Relaxed structures: NiO8ICl

In NiO8ICl, every Ni atom was replaced by Pd or Pt. Each began in the structure of NiO8ICl, and the atoms and the lattice relaxed within its symmetry.

NiO8ICl (R3), spin-polarized, relaxed in LDA (SIESTA):
{"group": "R3", "cell": {"a": 4.81, "c": 21.185}, "sites": [["Cl", "3a", 0, 0, 0.251], ["I", "3a", 0, 0, 0.7538], ["Ni", "3a", 0, 0, 0.9975], ["O", "3a", 0, 0, 0.1831], ["O", "3a", 0, 0, 0.8394], ["O", "9b", 0.0077, 0.6423, 0.717], ["O", "9b", 0.046, 0.3685, 0.9415]]}

PdO8ICl (R3), relaxed in rVV10 (our DFT code):
{"group": "R3", "cell": {"a": 5.066, "c": 21.987}, "sites": [["Cl", "3a", 0, 0, 0.2488], ["I", "3a", 0, 0, 0.7558], ["O", "3a", 0, 0, 0.1833], ["O", "3a", 0, 0, 0.8381], ["O", "9b", 0.0067, 0.6807, 0.0537], ["O", "9b", 0.019, 0.2873, 0.2723], ["Pd", "3a", 0, 0, 0.996]]}

PdO8ICl (R3), relaxed in LDA (SIESTA):
{"group": "R3", "cell": {"a": 4.796, "c": 22.066}, "sites": [["Cl", "3a", 0, 0, 0.7499], ["I", "3a", 0, 0, 0.2404], ["O", "3a", 0, 0, 0.1571], ["O", "3a", 0, 0, 0.8151], ["O", "9b", 0.0136, 0.6189, 0.2845], ["O", "9b", 0.0518, 0.3605, 0.3938], ["Pd", "3a", 0, 0, 0.0025]]}

PtO8ICl (R3), unstable to distortion according to a learned potential, relaxed in rVV10 (our DFT code):
{"group": "R3", "cell": {"a": 5.032, "c": 22.284}, "sites": [["Cl", "3a", 0, 0, 0.7496], ["I", "3a", 0, 0, 0.2426], ["O", "3a", 0, 0, 0.1608], ["O", "3a", 0, 0, 0.814], ["O", "9b", 0.0434, 0.7057, 0.6169], ["O", "9b", 0.0622, 0.3735, 0.3934], ["Pt", "3a", 0, 0, 0.0023]]}

PtO8ICl (R3), unstable to distortion according to a learned potential, relaxed in LDA (SIESTA):
{"group": "R3", "cell": {"a": 4.794, "c": 22.55}, "sites": [["Cl", "3a", 0, 0, 0.2514], ["I", "3a", 0, 0, 0.7622], ["O", "3a", 0, 0, 0.1879], ["O", "3a", 0, 0, 0.8447], ["O", "9b", 0.0237, 0.3081, 0.2737], ["O", "9b", 0.0547, 0.7106, 0.0454], ["Pt", "3a", 0, 0, 0.9965]]}

PdO8ICl (R3), held on the lattice of NiO8ICl, relaxed in r2SCAN+rVV10 (our DFT code):
{"group": "R3", "cell": {"a": 4.927, "c": 21.434}, "sites": [["Cl", "3a", 0, 0, 0.2472], ["I", "3a", 0, 0, 0.7564], ["O", "3a", 0, 0, 0.1812], ["O", "3a", 0, 0, 0.8386], ["O", "9b", 0.0015, 0.6621, 0.723], ["O", "9b", 0.0264, 0.2913, 0.2713], ["Pd", "3a", 0, 0, 0.9937]]}

PdO8ICl (R3), held on the lattice of NiO8ICl, relaxed in rVV10 (our DFT code):
{"group": "R3", "cell": {"a": 4.979, "c": 21.814}, "sites": [["Cl", "3a", 0, 0, 0.2476], ["I", "3a", 0, 0, 0.7575], ["O", "3a", 0, 0, 0.1815], ["O", "3a", 0, 0, 0.8404], ["O", "9b", 0.0163, 0.6824, 0.0543], ["O", "9b", 0.0263, 0.2951, 0.2714], ["Pd", "3a", 0, 0, 0.9961]]}

PdO8ICl (R3), held on the lattice of NiO8ICl, relaxed in LDA (SIESTA):
{"group": "R3", "cell": {"a": 4.811, "c": 21.176}, "sites": [["Cl", "3a", 0, 0, 0.2481], ["I", "3a", 0, 0, 0.7604], ["O", "3a", 0, 0, 0.18], ["O", "3a", 0, 0, 0.8469], ["O", "9b", 0.0252, 0.3908, 0.9386], ["O", "9b", 0.0662, 0.7188, 0.0506], ["Pd", "3a", 0, 0, 0.9971]]}
